Relaxed structures: B6P5As

One point defect at a time was put into B6P5As: P vacancy (site 1 of 5); P vacancy (site 4 of 5); As interstitial. The perfect cell has 24 atoms. Its lattice was held, and the atoms relaxed.

A neutral P vacancy (site 1 of 5) in B6P5As (Cm), 24-atom cell, spin-polarized, relaxed in r2SCAN (VASP) (doubtful: the cell, or its vacuum, may be too small for this result):
23
Lattice="0 -6.4704 0 1.8687 -3.2352 -5.2815 6.5391 1.6176 5.281" pbc="T T T"
B 4.026 -5.867 -2.895
B 4.013 -3.855 -2.904
P 5.661 -6.413 -2.002
P 2.699 -4.878 -1.963
P 5.66 -3.291 -2.003
B 5.617 -6.462 -0.076
B 5.619 -3.243 -0.067
B 8.346 -8.082 -0.014
B 2.723 -4.86 -0.017
B 8.377 -4.85 0.005
P 7.44 -6.461 0.65
P 1.757 -6.428 0.623
As 4.645 -4.855 0.644
P 1.772 -3.294 0.647
P 7.448 -3.234 0.64
B 2.662 -1.622 0.732
As 4.689 -1.616 0.688
B 7.313 -6.441 2.569
B 7.439 -3.241 2.617
B 4.625 -4.845 2.679
B 4.843 -1.618 2.733
P 6.507 -4.854 3.292
P 6.64 -1.595 3.329

A neutral P vacancy (site 1 of 5) in B6P5As (Cm), 24-atom cell, spin-polarized, relaxed in PBEsol (GPAW) (doubtful: the cell, or its vacuum, may be too small for this result):
23
Lattice="0 -6.4551 0 1.8643 -3.2275 -5.2706 6.5219 1.6138 5.2695" pbc="T T T"
B 4.025 -5.838 -2.895
B 4.008 -3.861 -2.904
P 5.651 -6.397 -1.999
P 2.685 -4.87 -1.954
P 5.648 -3.284 -2
B 5.602 -6.447 -0.077
B 5.604 -3.235 -0.069
B 8.32 -8.062 -0.017
B 2.716 -4.85 -0.017
B 8.352 -4.838 0.005
P 1.748 -6.408 0.618
P 7.42 -6.445 0.648
As 4.633 -4.844 0.643
P 1.763 -3.295 0.644
P 7.427 -3.226 0.637
B 2.653 -1.619 0.748
As 4.678 -1.612 0.688
B 7.296 -6.423 2.562
B 7.416 -3.235 2.608
B 4.611 -4.834 2.674
B 4.836 -1.612 2.727
P 6.489 -4.841 3.284
P 6.633 -1.59 3.324

A neutral P vacancy (site 4 of 5) in B6P5As (Cm), 24-atom cell, spin-polarized, relaxed in r2SCAN (VASP) (doubtful: the cell, or its vacuum, may be too small for this result):
23
Lattice="0 -6.4704 0 1.8687 -3.2352 -5.2815 6.5391 1.6176 5.281" pbc="T T T"
B 1.794 -6.474 -4.55
B 1.22 -7.482 -2.919
B 1.206 -5.474 -2.93
B 3.68 -3.227 -2.657
B 3.896 -6.472 -2.579
P 2.829 -8.037 -2.006
P 5.697 -6.45 -1.951
P 2.828 -4.902 -2.011
P 5.57 -3.235 -1.994
B 5.602 -3.23 -0.063
B 2.685 -1.617 -0.05
B 5.633 -6.468 -0.036
B 2.684 -4.854 -0.046
B 8.402 -1.625 0.003
P 7.422 -6.523 0.619
As 4.636 -4.851 0.644
P 7.406 -3.2 0.591
P 1.82 -0.003 0.649
P 1.859 -3.234 0.723
As 4.638 -1.611 0.658
B 4.536 -1.589 2.65
B 4.647 -4.858 2.686
P 6.458 -4.876 3.328

A neutral P vacancy (site 4 of 5) in B6P5As (Cm), 24-atom cell, spin-polarized, relaxed in PBEsol (GPAW) (doubtful: the cell, or its vacuum, may be too small for this result):
23
Lattice="0 -6.4551 0 1.8643 -3.2275 -5.2706 6.5219 1.6138 5.2695" pbc="T T T"
B 1.787 -6.46 -4.523
B 1.225 -7.449 -2.919
B 1.209 -5.475 -2.93
B 3.669 -3.219 -2.652
B 3.89 -6.454 -2.574
P 2.828 -8.017 -2.002
P 2.824 -4.891 -2.007
P 5.552 -3.226 -1.993
P 5.69 -6.433 -1.947
B 5.584 -3.222 -0.065
B 2.674 -1.614 -0.052
B 5.616 -6.452 -0.035
B 2.675 -4.841 -0.047
B 8.381 -1.623 0.003
P 7.4 -6.516 0.614
As 4.621 -4.839 0.642
P 7.383 -3.188 0.583
P 1.818 -0.003 0.649
P 1.857 -3.226 0.724
As 4.622 -1.607 0.656
B 4.53 -1.582 2.645
B 4.632 -4.848 2.679
P 6.435 -4.868 3.327

A neutral As interstitial in B6P5As (Cm), 24-atom cell, relaxed in r2SCAN (VASP):
25
Lattice="0 -6.4704 0 1.8687 -3.2352 -5.2815 6.5391 1.6176 5.281" pbc="T T T"
B 1.896 -6.474 -5.236
P 2.377 -7.793 -3.05
B 3.748 -6.408 -2.636
B 0.971 -4.871 -2.579
B 3.967 -3.548 -2.552
P 5.571 -6.554 -1.922
P 2.8 -4.929 -1.891
P 5.764 -3.407 -1.869
As 3.535 -1.934 -1.444
B 5.56 -6.537 -0.025
B 2.744 -4.882 0.066
B 5.694 -3.308 0.073
B 8.385 -1.661 0.058
B 2.789 -1.625 0.304
P 7.349 -6.503 0.569
As 4.662 -4.908 0.739
P 7.51 -3.275 0.729
P 1.869 -3.235 0.703
P 1.83 0 0.786
As 4.754 -1.683 0.893
B 7.136 -6.415 2.555
B 4.631 -4.916 2.78
B 4.809 -1.753 2.88
P 6.467 -4.83 3.368
P 6.623 -1.642 3.382

A neutral As interstitial in B6P5As (Cm), 24-atom cell, relaxed in PBEsol (GPAW):
25
Lattice="0 -6.4551 0 1.8643 -3.2275 -5.2706 6.5219 1.6138 5.2695" pbc="T T T"
B 1.889 -6.468 -5.217
P 2.381 -7.788 -3.068
B 3.743 -6.397 -2.633
B 0.969 -4.868 -2.575
B 3.952 -3.538 -2.556
P 5.559 -6.541 -1.921
P 2.79 -4.919 -1.888
P 5.751 -3.399 -1.863
As 3.555 -1.915 -1.43
B 5.53 -6.522 -0.027
B 2.733 -4.861 0.062
B 5.674 -3.296 0.074
B 8.359 -1.658 0.055
B 2.777 -1.601 0.309
P 7.319 -6.493 0.554
As 4.645 -4.894 0.738
P 7.489 -3.271 0.729
P 1.868 -3.217 0.691
P 1.812 0.019 0.786
As 4.742 -1.678 0.908
B 7.117 -6.411 2.544
B 4.62 -4.909 2.774
B 4.802 -1.754 2.89
P 6.455 -4.822 3.36
P 6.617 -1.645 3.381
